Relaxed structures from a DFT study of C on N's site in Si2ON2 (Cmc21)

They can include metastable forms and reference structures, such as a clean host or a free molecule. Learned potentials proposed many of the starting structures, and made any amorphous part.

A periodic cell (CN31O16Si32, charge -1), relaxed in r2SCAN:
80
Lattice="8.8846 -5.5009 0 -8.8846 -5.5009 0 0 -5.5009 -9.712" pbc="T T T"
Si -2.866 -12.926 -9.703
Si -7.29 -10.18 -9.696
Si -1.567 -10.166 -9.71
O 0.013 -15.331 -9.504
O -4.439 -12.609 -9.464
O 4.456 -12.57 -9.494
O 0.01 -9.859 -9.472
N 2.548 -14.435 -8.995
N -6.97 -11.723 -8.998
N -1.947 -11.676 -8.953
N 1.953 -11.691 -8.962
N 6.937 -11.667 -8.953
N 2.525 -8.952 -8.962
N -2.475 -8.915 -8.956
N -2.474 -14.43 -8.948
Si -1.561 -11.826 -7.282
Si 1.599 -11.832 -7.284
Si -6.044 -9.098 -7.286
Si -2.878 -9.069 -7.286
Si 2.889 -9.083 -7.283
Si 6.049 -9.095 -7.273
Si -1.551 -6.354 -7.282
Si 1.534 -6.339 -7.299
O -4.438 -9.386 -7.069
O -0.024 -6.847 -7.115
O 0.015 -12.143 -7.048
O 4.47 -9.421 -7.043
C -7.098 -10.279 -6.575
N -2.48 -13.075 -6.528
N 2.558 -13.03 -6.546
N -1.944 -10.315 -6.531
N 1.951 -10.316 -6.535
N 6.995 -10.33 -6.515
N -2.525 -7.558 -6.524
N 2.497 -7.59 -6.543
Si -1.571 -10.173 -4.86
Si 1.585 -10.168 -4.863
Si -6.02 -7.434 -4.863
Si -2.882 -7.426 -4.852
Si 2.849 -7.396 -4.876
Si 6.002 -7.423 -4.861
Si 1.528 -4.665 -4.864
Si -1.562 -4.675 -4.825
O 0.004 -9.858 -4.614
O -4.448 -7.113 -4.572
O 4.433 -7.082 -4.629
O -0.035 -4.355 -4.414
N -1.95 -11.685 -4.105
N 1.955 -11.677 -4.105
N -6.414 -8.922 -4.087
N -2.491 -8.935 -4.098
N 2.498 -8.921 -4.108
N 6.355 -8.937 -4.107
N -1.962 -6.19 -4.089
N 1.928 -6.184 -4.083
Si -2.872 -9.081 -2.427
Si 2.86 -9.07 -2.433
Si -7.297 -6.325 -2.43
Si -1.576 -6.329 -2.421
Si 1.569 -6.324 -2.427
Si 7.319 -6.328 -2.434
Si -2.876 -3.575 -2.429
Si 2.863 -3.576 -2.438
O 0.008 -12.15 -2.198
O -4.444 -9.408 -2.188
O 4.437 -9.39 -2.179
O -0.006 -6.648 -2.154
N -1.946 -10.323 -1.674
N 1.952 -10.318 -1.676
N -6.374 -7.569 -1.678
N -2.497 -7.574 -1.665
N 2.498 -7.561 -1.679
N 6.401 -7.569 -1.676
N -1.959 -4.819 -1.667
N 1.95 -4.818 -1.669
Si 2.884 -7.426 -0.011
Si 1.588 -4.681 0.001
Si 7.329 -4.668 -0.002
Si -2.858 -1.909 -0.002
Si 2.867 -1.933 -0.004

A periodic cell (CN31O16Si32, charge +1), relaxed in r2SCAN:
80
Lattice="8.8846 -5.5009 0 -8.8846 -5.5009 0 0 -5.5009 -9.712" pbc="T T T"
O -4.446 -12.579 -9.453
O 4.426 -12.629 -9.455
O -0.003 -9.838 -9.468
O -0.011 -15.357 -9.432
N -2.505 -14.421 -8.961
N 2.478 -14.43 -8.983
N -6.981 -11.717 -9.008
N -1.945 -11.673 -8.959
N 1.942 -11.675 -8.963
N 6.898 -11.667 -8.961
N -2.487 -8.921 -8.955
N 2.501 -8.929 -8.964
Si 1.509 -6.419 -7.357
Si -1.575 -11.828 -7.288
Si 1.556 -11.807 -7.295
Si -2.837 -9.08 -7.286
Si 2.875 -9.088 -7.298
Si 6.007 -9.06 -7.292
Si -5.957 -9.007 -7.342
Si -1.633 -6.315 -7.294
O -4.426 -9.406 -7.053
O -0.054 -6.645 -7.061
O -0.002 -12.163 -7.041
O 4.438 -9.388 -7.034
N -2.503 -13.061 -6.53
N 2.502 -13.048 -6.539
C -6.905 -10.343 -6.529
N -1.938 -10.32 -6.526
N 1.927 -10.303 -6.537
N 6.91 -10.313 -6.532
N -2.514 -7.569 -6.525
N 2.467 -7.568 -6.529
Si 1.558 -10.173 -4.86
Si 5.999 -7.411 -4.859
Si -1.61 -4.663 -4.863
Si -1.579 -10.175 -4.849
Si -6.013 -7.414 -4.85
Si -2.868 -7.423 -4.848
Si 2.849 -7.426 -4.842
Si 1.549 -4.664 -4.759
O -0.024 -4.302 -4.667
O -0.008 -9.852 -4.603
O -4.444 -7.099 -4.614
O 4.42 -7.081 -4.64
N -1.961 -11.68 -4.098
N 1.936 -11.686 -4.111
N -6.384 -8.923 -4.079
N -2.499 -8.929 -4.1
N 2.487 -8.938 -4.105
N 6.363 -8.925 -4.102
N -1.944 -6.175 -4.103
N 1.923 -6.192 -4.078
Si -2.861 -9.078 -2.426
Si 2.859 -9.085 -2.431
Si -7.321 -6.339 -2.434
Si -1.587 -6.321 -2.424
Si 1.557 -6.331 -2.405
Si 7.308 -6.33 -2.428
Si -2.886 -3.572 -2.426
Si 2.892 -3.581 -2.409
O -0.005 -12.179 -2.193
O -4.43 -9.426 -2.176
O 4.428 -9.404 -2.179
O -0.015 -6.641 -2.165
N -1.926 -10.312 -1.677
N 1.925 -10.322 -1.686
N -6.369 -7.566 -1.688
N -2.513 -7.561 -1.676
N 2.488 -7.571 -1.68
N 6.369 -7.562 -1.675
N -1.955 -4.809 -1.676
N 1.944 -4.815 -1.672
Si -2.874 -7.409 -0.002
Si 2.856 -7.411 -0.02
Si -7.336 -4.686 -0.019
Si -1.574 -4.666 -0.007
Si 1.565 -4.661 -0.004
Si 7.299 -4.663 -0.002
Si -2.882 -1.92 -0.007
Si 2.88 -1.925 -0.022

A periodic cell (CN31O16Si32, atomic moments summing to 0.5 μB), relaxed in r2SCAN:
80
Lattice="8.8846 -5.5009 0 -8.8846 -5.5009 0 0 -5.5009 -9.712" pbc="T T T"
Si -2.872 -12.914 -9.71
O 0.002 -15.349 -9.452
O -4.445 -12.591 -9.46
O 4.433 -12.59 -9.473
O -0.003 -9.838 -9.472
N -2.491 -14.422 -8.955
N 2.506 -14.425 -8.993
N -6.978 -11.719 -9.005
N -1.949 -11.671 -8.957
N 1.937 -11.678 -8.967
N 6.91 -11.665 -8.96
N -2.492 -8.917 -8.957
N 2.507 -8.937 -8.966
Si -1.571 -11.824 -7.285
Si 1.573 -11.816 -7.293
Si -2.864 -9.075 -7.286
Si 2.878 -9.083 -7.292
Si 6.023 -9.074 -7.284
Si -5.993 -9.038 -7.323
Si 1.514 -6.393 -7.336
Si -1.606 -6.334 -7.29
O -4.437 -9.41 -7.057
O -0.052 -6.748 -7.093
O 0.003 -12.157 -7.045
O 4.45 -9.403 -7.039
N -2.497 -13.065 -6.529
N 2.528 -13.034 -6.547
C -6.986 -10.319 -6.546
N -1.939 -10.313 -6.529
N 1.933 -10.306 -6.539
N 6.951 -10.317 -6.526
N -2.535 -7.561 -6.526
N 2.48 -7.578 -6.539
Si -1.577 -10.172 -4.854
Si 1.568 -10.169 -4.863
Si -6.022 -7.421 -4.859
Si 2.842 -7.411 -4.862
Si 5.993 -7.413 -4.861
Si -2.883 -7.423 -4.849
Si -1.598 -4.665 -4.844
Si 1.533 -4.66 -4.797
O -0.004 -9.851 -4.606
O -4.452 -7.101 -4.59
O 4.418 -7.076 -4.636
O -0.039 -4.316 -4.541
N -1.961 -11.68 -4.102
N 1.938 -11.68 -4.111
N -6.396 -8.922 -4.084
N -2.499 -8.93 -4.099
N 2.491 -8.927 -4.109
N 6.346 -8.929 -4.106
N -1.958 -6.181 -4.098
N 1.92 -6.185 -4.082
Si -2.866 -9.078 -2.425
Si 2.854 -9.077 -2.435
Si -7.315 -6.332 -2.436
Si -1.586 -6.32 -2.424
Si 1.559 -6.326 -2.415
Si 7.31 -6.327 -2.432
Si -2.89 -3.57 -2.428
Si 2.879 -3.576 -2.424
O -0.003 -12.168 -2.196
O -4.436 -9.416 -2.177
O 4.425 -9.399 -2.176
O -0.015 -6.642 -2.162
N -1.931 -10.314 -1.675
N 1.928 -10.318 -1.685
N -6.374 -7.565 -1.686
N -2.507 -7.565 -1.671
N 2.49 -7.565 -1.684
N 6.376 -7.562 -1.678
N -1.961 -4.808 -1.674
N 1.943 -4.813 -1.675
Si 2.863 -7.411 -0.02
Si -7.313 -4.681 -0.007
Si -1.577 -4.661 -0.004
Si 1.568 -4.666 -0.005
Si 7.312 -4.664 0
Si -2.88 -1.912 -0.006
Si 2.873 -1.928 -0.017

A periodic cell (CN63O32Si64, charge -1), relaxed in r2SCAN:
160
Lattice="-8.8846 0 9.712 8.8846 0 9.712 -8.8846 11.0019 0" pbc="T T T"
N -6.368 7.549 0.746
Si -2.834 1.9 2.44
Si -1.554 4.666 2.433
Si -6.013 7.418 2.427
Si -7.355 10.166 2.416
O -8.915 9.654 2.603
O -4.437 7.079 2.668
C 1.798 0.722 3.141
N -1.89 0.665 3.195
N -2.478 3.421 3.187
N -6.935 6.17 3.183
N -6.398 8.907 3.172
Si -6.035 9.102 4.838
Si -1.555 0.817 4.886
Si 1.537 0.835 4.852
Si -6.011 3.577 4.857
Si -2.867 3.568 4.856
Si -7.306 6.333 4.853
Si -1.574 6.324 4.859
Si -11.766 9.075 4.858
O -4.439 3.908 5.095
O -8.882 6.649 5.1
O -4.449 9.403 5.094
O -0.028 1.136 5.297
N -6.384 2.067 5.61
N -2.524 2.056 5.607
N 2.482 2.084 5.633
N -6.94 4.818 5.606
N -1.943 4.813 5.612
N -6.385 7.575 5.605
N -2.502 7.566 5.61
N -10.842 10.304 5.622
N -6.947 10.316 5.637
Si -6.018 1.92 7.289
Si -2.874 1.918 7.284
Si 2.865 1.925 7.282
Si -7.306 4.677 7.28
Si -1.568 4.671 7.285
Si 1.58 4.667 7.28
Si -11.753 7.417 7.285
Si -6.018 7.431 7.275
Si -2.872 7.421 7.284
Si -10.456 10.167 7.29
Si -7.315 10.174 7.29
Si -1.572 10.172 7.281
O -4.445 1.597 7.532
O 4.442 1.6 7.536
O -8.879 4.348 7.526
O 0.004 4.349 7.527
O -4.445 7.099 7.527
O -8.888 9.842 7.56
N -6.941 0.681 8.037
N -1.948 0.677 8.042
N -6.37 3.444 8.022
N -2.49 3.428 8.035
N -10.826 6.177 8.043
N -6.944 6.189 8.033
N -1.942 6.182 8.041
N 1.946 6.178 8.038
N -11.385 8.924 8.043
N -6.387 8.93 8.048
N -2.498 8.93 8.039
N 1.95 0.68 8.051
N 2.501 3.433 8.051
Si -7.297 0.823 9.732
Si -1.57 0.829 9.713
Si 1.58 0.825 9.716
Si 7.326 0.824 9.712
Si -11.745 3.57 9.722
Si -5.998 3.579 9.7
Si -2.861 3.582 9.709
Si 2.877 3.573 9.717
Si -10.453 6.324 9.715
Si -7.306 6.324 9.709
Si -1.567 6.33 9.715
Si 1.58 6.32 9.713
Si -14.907 9.069 9.706
Si -11.759 9.075 9.715
Si -6.015 9.075 9.714
Si -2.867 9.082 9.713
O -8.878 1.166 9.925
O -4.426 3.935 9.937
O 0.005 1.146 9.964
O 4.45 3.896 9.965
O 0.007 6.649 9.953
O -8.88 6.651 9.954
O -13.33 9.393 9.952
O -4.442 9.398 9.958
N -6.341 2.074 10.424
N -15.86 10.279 10.425
N -2.484 2.076 10.464
N 2.513 2.06 10.475
N 6.4 2.063 10.475
N -10.819 4.814 10.471
N -6.933 4.819 10.459
N -1.932 4.819 10.469
N 1.945 4.807 10.47
N -11.378 7.565 10.469
N -6.386 7.568 10.469
N -2.497 7.57 10.469
N -10.831 10.319 10.467
N -6.937 10.317 10.473
N -1.953 10.325 10.469
Si -6.041 1.91 12.136
Si -2.875 1.929 12.137
Si 2.894 1.913 12.145
Si -7.288 4.673 12.139
Si -1.566 4.672 12.143
Si 1.581 4.665 12.143
Si -11.754 7.415 12.141
Si -6.02 7.422 12.142
Si -2.877 7.42 12.143
Si -1.556 10.14 12.141
Si -10.461 10.174 12.141
Si -7.31 10.173 12.143
O -4.433 1.629 12.364
O 4.468 1.584 12.393
O 0.007 4.344 12.387
O -8.867 4.353 12.382
O -4.449 7.086 12.381
O -8.885 9.853 12.385
N -1.943 0.683 12.892
N 1.955 0.678 12.898
N -2.486 3.434 12.902
N 2.512 3.424 12.894
N -6.322 3.481 12.876
N -10.824 6.176 12.898
N -6.958 6.198 12.892
N -1.941 6.183 12.896
N -11.382 8.927 12.894
N -6.385 8.934 12.897
N -2.539 8.934 12.895
Si -1.574 0.826 14.565
Si 1.575 0.826 14.571
Si -6.009 3.566 14.559
Si -2.87 3.575 14.571
Si -7.313 6.321 14.567
Si -1.57 6.325 14.571
Si -11.767 9.078 14.566
Si -6.022 9.075 14.573
O 0.001 1.15 14.807
O -4.435 3.9 14.836
O -8.887 6.65 14.819
O -4.452 9.397 14.827
N -2.494 2.066 15.327
N -6.935 4.818 15.321
N -1.939 4.815 15.327
N -6.388 7.563 15.32
N -2.502 7.563 15.323
N -10.831 10.317 15.319
N -6.947 10.316 15.322
Si -2.871 1.918 16.999
Si -1.568 4.668 16.999
Si -6.014 7.417 16.992
Si -7.31 10.175 17.002
O -4.441 7.086 17.236
O -8.885 9.844 17.233
N -6.379 8.926 17.737
N -1.947 0.675 17.75
N -2.491 3.426 17.758

A periodic cell (CN63O32Si64, charge +1), relaxed in r2SCAN:
160
Lattice="-8.8846 0 9.712 8.8846 0 9.712 -8.8846 11.0019 0" pbc="T T T"
N -6.382 7.566 0.746
Si -2.886 1.934 2.422
Si -1.582 4.675 2.426
Si -5.996 7.406 2.411
Si -7.376 10.083 2.354
O -4.434 7.106 2.675
O -8.937 9.847 2.656
C 1.999 0.647 3.188
N -1.97 0.682 3.179
N -2.506 3.436 3.183
N -6.939 6.192 3.178
N -6.416 8.927 3.184
Si -1.601 0.828 4.848
Si -6.021 3.58 4.854
Si -2.878 3.584 4.855
Si -7.318 6.329 4.852
Si -1.581 6.331 4.855
Si -11.763 9.077 4.86
Si -6.031 9.072 4.875
Si 1.565 0.828 4.958
O -0.01 1.183 5.041
O -4.449 3.906 5.102
O -8.888 6.66 5.093
O -4.459 9.413 5.071
N -6.387 2.067 5.603
N -2.505 2.071 5.612
N 2.498 2.081 5.649
N -6.951 4.822 5.601
N -1.95 4.821 5.609
N -6.392 7.566 5.615
N -2.514 7.57 5.605
N -10.82 10.318 5.606
N -6.95 10.307 5.647
Si -6.018 1.922 7.273
Si -2.876 1.924 7.287
Si 2.884 1.927 7.324
Si -7.324 4.675 7.271
Si -1.577 4.674 7.282
Si 1.564 4.668 7.29
Si -11.759 7.423 7.284
Si -6.016 7.418 7.29
Si -2.875 7.423 7.281
Si -10.463 10.174 7.286
Si -7.316 10.163 7.324
Si -1.574 10.172 7.285
O -4.448 1.597 7.531
O 4.452 1.592 7.544
O -8.892 4.347 7.524
O -0.006 4.34 7.527
O -4.446 7.093 7.529
O -8.891 9.852 7.543
N -6.947 0.679 8.026
N -1.945 0.684 8.036
N -6.388 3.438 8.018
N -2.507 3.435 8.038
N -10.829 6.187 8.037
N -6.948 6.179 8.035
N -1.944 6.185 8.035
N 1.936 6.181 8.031
N -11.394 8.937 8.035
N -2.508 8.934 8.035
N 1.943 0.683 8.052
N 2.502 3.439 8.051
N -6.389 8.923 8.052
Si -7.322 0.813 9.692
Si -1.571 0.827 9.708
Si 1.569 0.832 9.726
Si 7.306 0.834 9.713
Si -11.758 3.586 9.709
Si -6.02 3.596 9.68
Si -2.87 3.583 9.71
Si 2.869 3.587 9.724
Si -10.462 6.333 9.709
Si -7.322 6.337 9.705
Si -1.576 6.336 9.707
Si 1.565 6.328 9.704
Si -14.893 9.063 9.679
Si -11.758 9.084 9.71
Si -6.018 9.076 9.723
Si -2.883 9.078 9.704
O -8.885 1.147 9.985
O -0.003 1.156 9.962
O -4.449 3.892 9.96
O 4.441 3.911 9.965
O -8.89 6.658 9.959
O -0.004 6.66 9.956
O -13.333 9.41 9.955
O -4.45 9.403 9.964
N -6.383 2.073 10.434
N -15.863 10.28 10.414
N -2.49 2.074 10.467
N 2.497 2.074 10.47
N 6.382 2.076 10.465
N -10.831 4.824 10.466
N -6.949 4.819 10.457
N -1.951 4.825 10.465
N 1.939 4.827 10.468
N -11.387 7.575 10.464
N -6.391 7.565 10.469
N -2.506 7.572 10.465
N -10.832 10.323 10.467
N -6.947 10.318 10.469
N -1.967 10.326 10.458
Si -2.824 1.926 12.141
Si 2.86 1.926 12.143
Si -5.952 1.989 12.082
Si -7.333 4.69 12.126
Si -1.574 4.684 12.137
Si 1.566 4.676 12.138
Si -11.744 7.428 12.138
Si -6.021 7.422 12.14
Si -2.885 7.418 12.135
Si -10.452 10.172 12.138
Si -7.314 10.173 12.142
Si -1.633 10.176 12.129
O -4.417 1.609 12.38
O 4.432 1.603 12.386
O -8.891 4.336 12.383
O -0.005 4.357 12.384
O -4.454 7.082 12.383
O -8.884 9.84 12.385
N -1.931 0.68 12.899
N 1.934 0.684 12.893
N -6.398 3.441 12.891
N -2.491 3.436 12.896
N 2.494 3.439 12.893
N -10.824 6.186 12.891
N -6.957 6.182 12.891
N -1.949 6.189 12.893
N -11.384 8.938 12.892
N -6.383 8.932 12.892
N -2.528 8.931 12.893
Si -1.571 0.826 14.577
Si 1.567 0.826 14.565
Si -6.02 3.586 14.581
Si -2.865 3.579 14.569
Si -7.326 6.331 14.566
Si -1.578 6.333 14.565
Si -11.761 9.081 14.563
Si -6.016 9.078 14.565
O -0.002 1.152 14.822
O -4.446 3.895 14.796
O -8.894 6.655 14.817
O -4.446 9.407 14.821
N -2.503 2.069 15.323
N -6.954 4.815 15.321
N -1.949 4.824 15.322
N -6.384 7.56 15.31
N -2.502 7.571 15.323
N -10.84 10.32 15.326
N -6.947 10.315 15.315
Si -2.862 1.924 17
Si -1.578 4.677 16.997
Si -6.014 7.412 16.982
Si -7.318 10.165 16.985
O -4.445 7.087 17.236
O -8.888 9.839 17.238
N -1.927 0.687 17.749
N -2.504 3.437 17.748
N -6.377 8.926 17.726

A periodic cell (CN63O32Si64, atomic moments summing to 0.5 μB), relaxed in r2SCAN:
160
Lattice="-8.8846 0 9.712 8.8846 0 9.712 -8.8846 11.0019 0" pbc="T T T"
N -6.379 7.556 0.746
Si -2.862 1.917 2.43
Si -1.569 4.67 2.429
Si -6.008 7.409 2.42
Si -7.366 10.102 2.379
O -8.931 9.748 2.623
O -4.438 7.087 2.671
N -1.926 0.675 3.185
C 1.906 0.678 3.17
N -2.495 3.429 3.184
N -6.942 6.178 3.179
N -6.399 8.915 3.176
Si -1.586 0.823 4.868
Si 1.547 0.833 4.925
Si -6.019 3.578 4.854
Si -2.877 3.576 4.855
Si -7.316 6.329 4.85
Si -1.578 6.326 4.857
Si -11.769 9.075 4.859
Si -6.031 9.081 4.853
O -4.448 3.909 5.097
O -8.889 6.654 5.096
O -4.455 9.407 5.085
O -0.027 1.165 5.171
N -6.387 2.066 5.605
N -2.525 2.062 5.609
N 2.494 2.08 5.641
N -6.951 4.818 5.602
N -1.949 4.815 5.61
N -6.391 7.568 5.608
N -2.51 7.567 5.607
N -10.835 10.311 5.613
N -6.946 10.311 5.64
Si -6.021 1.921 7.279
Si -2.88 1.92 7.286
Si 2.876 1.926 7.304
Si -7.319 4.675 7.274
Si -1.574 4.671 7.283
Si 1.57 4.667 7.282
Si -11.758 7.419 7.283
Si -6.019 7.422 7.282
Si -2.876 7.421 7.281
Si -10.462 10.17 7.287
Si -7.315 10.167 7.306
Si -1.575 10.171 7.283
O -4.451 1.595 7.534
O 4.447 1.594 7.544
O -8.888 4.346 7.526
O -0.003 4.343 7.527
O -4.448 7.095 7.527
O -8.89 9.848 7.546
N -6.95 0.68 8.031
N -1.949 0.68 8.038
N 1.945 0.681 8.049
N -6.383 3.44 8.019
N -2.502 3.43 8.035
N -10.83 6.181 8.039
N -6.949 6.183 8.032
N -1.946 6.183 8.037
N 1.939 6.178 8.033
N -11.39 8.929 8.039
N -6.39 8.925 8.048
N -2.506 8.932 8.036
N 2.5 3.435 8.05
Si -7.309 0.816 9.709
Si -1.574 0.828 9.711
Si 1.571 0.827 9.72
Si 7.314 0.826 9.715
Si -11.753 3.578 9.715
Si -6.013 3.59 9.688
Si -2.869 3.581 9.709
Si 2.871 3.578 9.72
Si -10.459 6.328 9.711
Si -7.318 6.33 9.706
Si -1.575 6.33 9.71
Si 1.569 6.321 9.707
Si -14.9 9.062 9.69
Si -11.759 9.078 9.712
Si -6.021 9.074 9.717
Si -2.88 9.078 9.708
O -4.441 3.914 9.946
O -8.882 1.146 9.97
O -0.001 1.151 9.961
O 4.444 3.902 9.965
O -8.888 6.656 9.954
O -0.001 6.653 9.953
O -13.332 9.399 9.951
O -4.45 9.4 9.959
N -6.371 2.077 10.43
N -15.859 10.278 10.42
N -2.494 2.073 10.465
N 2.503 2.065 10.471
N 6.39 2.069 10.469
N -10.827 4.819 10.468
N -6.945 4.82 10.456
N -1.943 4.82 10.466
N 1.939 4.815 10.468
N -11.385 7.568 10.466
N -6.392 7.566 10.467
N -2.505 7.569 10.466
N -10.833 10.32 10.466
N -6.946 10.317 10.47
N -1.967 10.324 10.463
Si -2.854 1.924 12.139
Si 2.876 1.917 12.143
Si -5.987 1.965 12.102
Si -7.311 4.683 12.131
Si -1.574 4.675 12.139
Si 1.57 4.668 12.14
Si -11.752 7.42 12.139
Si -6.024 7.422 12.14
Si -2.885 7.417 12.138
Si -10.459 10.172 12.139
Si -7.315 10.172 12.142
Si -1.601 10.156 12.134
O -4.428 1.603 12.377
O 4.449 1.591 12.388
O -8.88 4.34 12.381
O -0.002 4.347 12.386
O -4.455 7.081 12.381
O -8.887 9.845 12.385
N -1.938 0.68 12.896
N 1.942 0.68 12.895
N -2.495 3.433 12.897
N 2.5 3.429 12.892
N -6.358 3.465 12.881
N -10.825 6.181 12.894
N -6.964 6.193 12.889
N -1.948 6.184 12.893
N -11.386 8.931 12.893
N -6.385 8.934 12.893
N -2.54 8.932 12.893
Si -1.575 0.825 14.571
Si 1.569 0.825 14.567
Si -6.015 3.576 14.568
Si -2.871 3.576 14.569
Si -7.322 6.325 14.565
Si -1.577 6.327 14.567
Si -11.765 9.078 14.565
Si -6.022 9.075 14.568
O -0.003 1.15 14.815
O -4.442 3.898 14.819
O -8.892 6.652 14.82
O -4.453 9.402 14.825
N -2.501 2.066 15.325
N -6.946 4.815 15.319
N -1.946 4.817 15.323
N -6.388 7.561 15.313
N -2.505 7.566 15.322
N -10.837 10.317 15.322
N -6.95 10.315 15.318
Si -2.867 1.92 17
Si -1.576 4.672 16.996
Si -6.016 7.413 16.985
Si -7.317 10.168 16.992
O -4.445 7.086 17.235
O -8.889 9.839 17.237
N -6.38 8.924 17.73
N -1.935 0.682 17.751
N -2.499 3.431 17.753

A periodic cell (CN31O16Si32, charge +1), relaxed in HSE06:
80
Lattice="8.8846 -5.5009 0 -8.8846 -5.5009 0 0 -5.5009 -9.712" pbc="T T T"
Si 7.299 -10.164 -9.711
O -4.446 -12.585 -9.461
O 4.424 -12.63 -9.46
O -0.002 -9.842 -9.473
O -0.009 -15.363 -9.434
N -2.501 -14.417 -8.959
N 2.473 -14.425 -8.983
N -6.975 -11.713 -9.007
N -1.949 -11.671 -8.958
N 1.942 -11.67 -8.96
N 6.894 -11.667 -8.963
N -2.49 -8.922 -8.953
N 2.495 -8.924 -8.962
Si -5.942 -8.986 -7.354
Si 1.495 -6.444 -7.371
Si -1.575 -11.827 -7.288
Si 1.555 -11.803 -7.294
Si -2.841 -9.085 -7.285
Si 2.877 -9.083 -7.298
Si 6.008 -9.06 -7.291
Si -1.645 -6.318 -7.296
O -0.063 -6.638 -7.065
O -0.002 -12.157 -7.044
O -4.43 -9.419 -7.045
O 4.438 -9.379 -7.037
N -2.499 -13.063 -6.528
N 2.492 -13.054 -6.536
C -6.89 -10.355 -6.523
N -1.94 -10.323 -6.521
N 1.932 -10.301 -6.535
N 6.907 -10.316 -6.531
N -2.519 -7.574 -6.525
N 2.471 -7.558 -6.526
Si 1.559 -10.174 -4.859
Si 6.002 -7.411 -4.859
Si -1.616 -4.663 -4.862
Si -1.578 -10.173 -4.847
Si -6.014 -7.411 -4.849
Si -2.87 -7.423 -4.849
Si 2.854 -7.43 -4.839
Si 1.546 -4.66 -4.731
O -0.024 -4.31 -4.681
O -0.006 -9.854 -4.608
O -4.445 -7.104 -4.619
O 4.421 -7.085 -4.643
N -1.964 -11.676 -4.096
N 1.937 -11.684 -4.109
N -6.379 -8.922 -4.078
N -2.495 -8.926 -4.096
N 2.484 -8.935 -4.105
N 6.366 -8.921 -4.099
N -1.948 -6.174 -4.102
N 1.932 -6.189 -4.077
Si -2.858 -9.078 -2.423
Si 2.86 -9.088 -2.433
Si -7.323 -6.339 -2.436
Si -1.585 -6.319 -2.425
Si 1.559 -6.334 -2.401
Si 7.307 -6.33 -2.428
Si -2.885 -3.573 -2.425
Si 2.895 -3.58 -2.407
O -0.006 -12.172 -2.196
O -4.428 -9.418 -2.177
O 4.429 -9.401 -2.184
O -0.012 -6.636 -2.175
N -1.928 -10.315 -1.672
N 1.928 -10.326 -1.685
N -6.374 -7.568 -1.687
N -2.505 -7.563 -1.675
N 2.486 -7.578 -1.68
N 6.372 -7.564 -1.674
N -1.956 -4.811 -1.673
N 1.949 -4.817 -1.673
Si -2.873 -7.409 -0.003
Si 2.855 -7.404 -0.021
Si -7.334 -4.684 -0.022
Si -1.574 -4.665 -0.004
Si 1.564 -4.66 -0.006
Si -2.885 -1.922 -0.006
Si 2.882 -1.926 -0.024

A periodic cell (CN31O16Si32, net moment 1 μB), relaxed in HSE06:
80
Lattice="8.8846 -5.5009 0 -8.8846 -5.5009 0 0 -5.5009 -9.712" pbc="T T T"
Si -2.873 -12.914 -9.71
O -0.001 -15.356 -9.457
O -4.445 -12.597 -9.467
O 4.432 -12.596 -9.48
O -0.002 -9.844 -9.478
N -2.489 -14.42 -8.954
N 2.499 -14.423 -8.99
N -6.972 -11.712 -9.002
N -1.952 -11.669 -8.956
N 1.94 -11.677 -8.965
N 6.905 -11.664 -8.958
N -2.49 -8.916 -8.956
N 2.504 -8.934 -8.963
Si -1.572 -11.824 -7.286
Si 1.572 -11.817 -7.292
Si -2.866 -9.075 -7.287
Si 2.877 -9.084 -7.29
Si 6.022 -9.074 -7.284
Si -5.989 -9.032 -7.324
Si 1.516 -6.401 -7.336
Si -1.605 -6.335 -7.29
O -4.436 -9.408 -7.058
O -0.05 -6.742 -7.098
O 0.001 -12.149 -7.048
O 4.449 -9.399 -7.044
N -2.493 -13.067 -6.528
N 2.521 -13.037 -6.542
C -6.99 -10.319 -6.545
N -1.945 -10.315 -6.528
N 1.939 -10.311 -6.536
N 6.949 -10.319 -6.526
N -2.53 -7.564 -6.525
N 2.482 -7.58 -6.536
Si -1.578 -10.17 -4.855
Si 1.566 -10.17 -4.862
Si -6.021 -7.42 -4.858
Si -2.883 -7.422 -4.85
Si 2.848 -7.415 -4.861
Si 5.996 -7.413 -4.86
Si -1.598 -4.666 -4.844
Si 1.532 -4.659 -4.788
O -0.006 -9.856 -4.613
O -4.451 -7.107 -4.594
O 4.422 -7.082 -4.639
O -0.039 -4.325 -4.546
N -1.963 -11.676 -4.1
N 1.941 -11.678 -4.108
N -6.4 -8.917 -4.082
N -2.496 -8.927 -4.097
N 2.487 -8.927 -4.106
N 6.351 -8.926 -4.104
N -1.962 -6.178 -4.096
N 1.93 -6.184 -4.082
Si -2.869 -9.077 -2.425
Si 2.856 -9.076 -2.434
Si -7.317 -6.331 -2.436
Si -1.584 -6.322 -2.424
Si 1.561 -6.326 -2.418
Si 7.309 -6.327 -2.431
Si -2.888 -3.572 -2.427
Si 2.876 -3.575 -2.423
O -0.004 -12.161 -2.199
O -4.439 -9.408 -2.182
O 4.427 -9.393 -2.18
O -0.013 -6.636 -2.17
N -1.939 -10.316 -1.673
N 1.933 -10.32 -1.684
N -6.379 -7.567 -1.682
N -2.502 -7.567 -1.67
N 2.485 -7.567 -1.681
N 6.381 -7.565 -1.675
N -1.963 -4.813 -1.672
N 1.946 -4.816 -1.672
Si 2.862 -7.412 -0.018
Si -7.315 -4.678 -0.009
Si -1.576 -4.661 -0.003
Si 1.569 -4.666 -0.004
Si 7.31 -4.665 0
Si -2.88 -1.912 -0.005
Si 2.872 -1.927 -0.015
